Relaxed structures: W4BC

Biaxial strain was applied to W4BC in the (100) plane. Positive strain is tensile. Indices refer to the conventional cell of the ordered crystal (P2/c). The atoms and the rest of the lattice relaxed, so that the only stress is the imposed one.

W4BC (P2/c), relaxed in r2SCAN (VASP):
{"group": "P2/c", "cell": {"a": 4.722, "b": 6.123, "c": 5.295, "beta": 90.03}, "sites": [["B", "2e", 0, 0.3776, 0.25], ["C", "2f", 0.5, 0.1201, 0.75], ["W", "4g", 0.2418, 0.1171, 0.0772], ["W", "4g", 0.2654, 0.3807, 0.5788]]}

W4BC (P2/c), relaxed in PBEsol (VASP):
{"group": "P2/c", "cell": {"a": 4.719, "b": 6.09, "c": 5.264, "beta": 90.0}, "sites": [["B", "2e", 0, 0.3776, 0.25], ["C", "2f", 0.5, 0.1206, 0.75], ["W", "4g", 0.2426, 0.1173, 0.0775], ["W", "4g", 0.2648, 0.3794, 0.5794]]}

W4BC (P2/c), -1.5% biaxial strain in the (100) plane, relaxed in r2SCAN (VASP):
{"group": "P2/c", "cell": {"a": 4.789, "b": 6.031, "c": 5.215, "beta": 90.01}, "sites": [["B", "2e", 0, 0.3782, 0.25], ["C", "2f", 0.5, 0.1201, 0.75], ["W", "4g", 0.2419, 0.1176, 0.0777], ["W", "4g", 0.2656, 0.3802, 0.5784]]}

W4BC (P2/c), -1.5% biaxial strain in the (100) plane, relaxed in PBEsol (VASP):
{"group": "P2/c", "cell": {"a": 4.788, "b": 5.998, "c": 5.185, "beta": 90.02}, "sites": [["B", "2e", 0, 0.3782, 0.75], ["C", "2f", 0.5, 0.1204, 0.25], ["W", "4g", 0.2426, 0.1178, 0.9221], ["W", "4g", 0.2654, 0.3792, 0.4212]]}

W4BC (P2/c), -0.75% biaxial strain in the (100) plane, relaxed in r2SCAN (VASP):
{"group": "P2/c", "cell": {"a": 4.755, "b": 6.077, "c": 5.255, "beta": 90.02}, "sites": [["B", "2e", 0, 0.3779, 0.25], ["C", "2f", 0.5, 0.1201, 0.75], ["W", "4g", 0.2419, 0.1173, 0.0775], ["W", "4g", 0.2655, 0.3805, 0.5787]]}

W4BC (P2/c), -0.75% biaxial strain in the (100) plane, relaxed in PBEsol (VASP):
{"group": "P2/c", "cell": {"a": 4.753, "b": 6.044, "c": 5.224, "beta": 90.01}, "sites": [["B", "2e", 0, 0.3779, 0.75], ["C", "2f", 0.5, 0.1205, 0.25], ["W", "4g", 0.2426, 0.1176, 0.9223], ["W", "4g", 0.2651, 0.3792, 0.4209]]}

W4BC (P2/c), +0.75% biaxial strain in the (100) plane, relaxed in r2SCAN (VASP):
{"group": "P2/c", "cell": {"a": 4.693, "b": 6.168, "c": 5.334, "beta": 90.04}, "sites": [["B", "2e", 0, 0.3774, 0.25], ["C", "2f", 0.5, 0.1201, 0.75], ["W", "4g", 0.2418, 0.1168, 0.0768], ["W", "4g", 0.2654, 0.3809, 0.5789]]}

W4BC (P2/c), +0.75% biaxial strain in the (100) plane, relaxed in PBEsol (VASP):
{"group": "P2/c", "cell": {"a": 4.688, "b": 6.135, "c": 5.303, "beta": 90.01}, "sites": [["B", "2e", 0, 0.3772, 0.25], ["C", "2f", 0.5, 0.1207, 0.75], ["W", "4g", 0.2425, 0.117, 0.0772], ["W", "4g", 0.2647, 0.3795, 0.5795]]}

W4BC (P2/c), +1.5% biaxial strain in the (100) plane, relaxed in r2SCAN (VASP):
{"group": "P2/c", "cell": {"a": 4.663, "b": 6.214, "c": 5.374, "beta": 90.04}, "sites": [["B", "2e", 0, 0.3771, 0.25], ["C", "2f", 0.5, 0.1202, 0.75], ["W", "4g", 0.2419, 0.1166, 0.0766], ["W", "4g", 0.2653, 0.3811, 0.579]]}

W4BC (P2/c), +1.5% biaxial strain in the (100) plane, relaxed in PBEsol (VASP):
{"group": "P2/c", "cell": {"a": 4.658, "b": 6.181, "c": 5.342, "beta": 90.01}, "sites": [["B", "2e", 0, 0.377, 0.25], ["C", "2f", 0.5, 0.1208, 0.75], ["W", "4g", 0.2427, 0.1168, 0.077], ["W", "4g", 0.2646, 0.3796, 0.5796]]}

W4BC (P2/c), +1.5% biaxial strain in the (100) plane, other dimensions held, relaxed in r2SCAN (VASP):
{"group": "P2/c", "cell": {"a": 4.722, "b": 6.214, "c": 5.374, "beta": 90.03}, "sites": [["B", "2e", 0, 0.3769, 0.25], ["C", "2f", 0.5, 0.1204, 0.75], ["W", "4g", 0.2422, 0.1163, 0.0768], ["W", "4g", 0.2656, 0.3814, 0.5789]]}

W4BC (P2/c), +1.5% biaxial strain in the (100) plane, other dimensions held, relaxed in PBEsol (VASP):
{"group": "P2/c", "cell": {"a": 4.719, "b": 6.181, "c": 5.342, "beta": 90.0}, "sites": [["B", "2e", 0, 0.3768, 0.25], ["C", "2f", 0.5, 0.121, 0.75], ["W", "4g", 0.2431, 0.1166, 0.0772], ["W", "4g", 0.2647, 0.3798, 0.5796]]}
